Relaxed structures: YZnAsO

In YZnAsO, every Zn atom was replaced by Mg or Cd. Each began in the structure of YZnAsO, and the atoms and the lattice relaxed within its symmetry.

YZnAsO (P4/nmm), relaxed in PBEsol (VASP):
{"group": "P4/nmm", "origin": 2, "cell": {"a": 3.91, "c": 8.763}, "sites": [["As", "2c", 0.25, 0.25, 0.1844], ["O", "2b", 0.25, 0.75, 0.5], ["Y", "2c", 0.25, 0.25, 0.6231], ["Zn", "2a", 0.25, 0.75, 0]]}

YZnAsO (P4/nmm), relaxed in HSE06 (VASP):
{"group": "P4/nmm", "origin": 2, "cell": {"a": 3.945, "c": 8.889}, "sites": [["As", "2c", 0.25, 0.25, 0.1813], ["O", "2b", 0.25, 0.75, 0.5], ["Y", "2c", 0.25, 0.25, 0.6198], ["Zn", "2a", 0.25, 0.75, 0]]}

YMgAsO (P4/nmm), relaxed in r2SCAN (VASP):
{"group": "P4/nmm", "origin": 2, "cell": {"a": 4.058, "c": 8.926}, "sites": [["As", "2c", 0.25, 0.25, 0.1856], ["Mg", "2a", 0.25, 0.75, 0], ["O", "2b", 0.25, 0.75, 0.5], ["Y", "2c", 0.25, 0.25, 0.6142]]}

YMgAsO (P4/nmm), relaxed in HSE06 (VASP):
{"group": "P4/nmm", "origin": 2, "cell": {"a": 4.047, "c": 8.934}, "sites": [["As", "2c", 0.25, 0.25, 0.1865], ["Mg", "2a", 0.25, 0.75, 0], ["O", "2b", 0.25, 0.75, 0.5], ["Y", "2c", 0.25, 0.25, 0.6133]]}

YCdAsO (P4/nmm), relaxed in r2SCAN (VASP):
{"group": "P4/nmm", "origin": 2, "cell": {"a": 4.081, "c": 9.129}, "sites": [["As", "2c", 0.25, 0.25, 0.2027], ["Cd", "2a", 0.25, 0.75, 0], ["O", "2b", 0.25, 0.75, 0.5], ["Y", "2c", 0.25, 0.25, 0.6116]]}

YCdAsO (P4/nmm), relaxed in HSE06 (VASP):
{"group": "P4/nmm", "origin": 2, "cell": {"a": 4.082, "c": 9.111}, "sites": [["As", "2c", 0.25, 0.25, 0.2019], ["Cd", "2a", 0.25, 0.75, 0], ["O", "2b", 0.25, 0.75, 0.5], ["Y", "2c", 0.25, 0.25, 0.6102]]}

YCdAsO (P4/nmm), held on the lattice of YZnAsO, relaxed in PBEsol (VASP):
{"group": "P4/nmm", "origin": 2, "cell": {"a": 3.91, "c": 8.763}, "sites": [["As", "2c", 0.25, 0.25, 0.2125], ["Cd", "2a", 0.25, 0.75, 0], ["O", "2b", 0.25, 0.75, 0.5], ["Y", "2c", 0.25, 0.25, 0.6215]]}

YCdAsO (P4/nmm), held on the lattice of YZnAsO, relaxed in r2SCAN (VASP):
{"group": "P4/nmm", "origin": 2, "cell": {"a": 3.94, "c": 8.881}, "sites": [["As", "2c", 0.25, 0.25, 0.2088], ["Cd", "2a", 0.25, 0.75, 0], ["O", "2b", 0.25, 0.75, 0.5], ["Y", "2c", 0.25, 0.25, 0.6197]]}

YCdAsO (P4/nmm), held on the lattice of YZnAsO, relaxed in HSE06 (VASP):
{"group": "P4/nmm", "origin": 2, "cell": {"a": 3.944, "c": 8.89}, "sites": [["As", "2c", 0.25, 0.25, 0.2078], ["Cd", "2a", 0.25, 0.75, 0], ["O", "2b", 0.25, 0.75, 0.5], ["Y", "2c", 0.25, 0.25, 0.618]]}
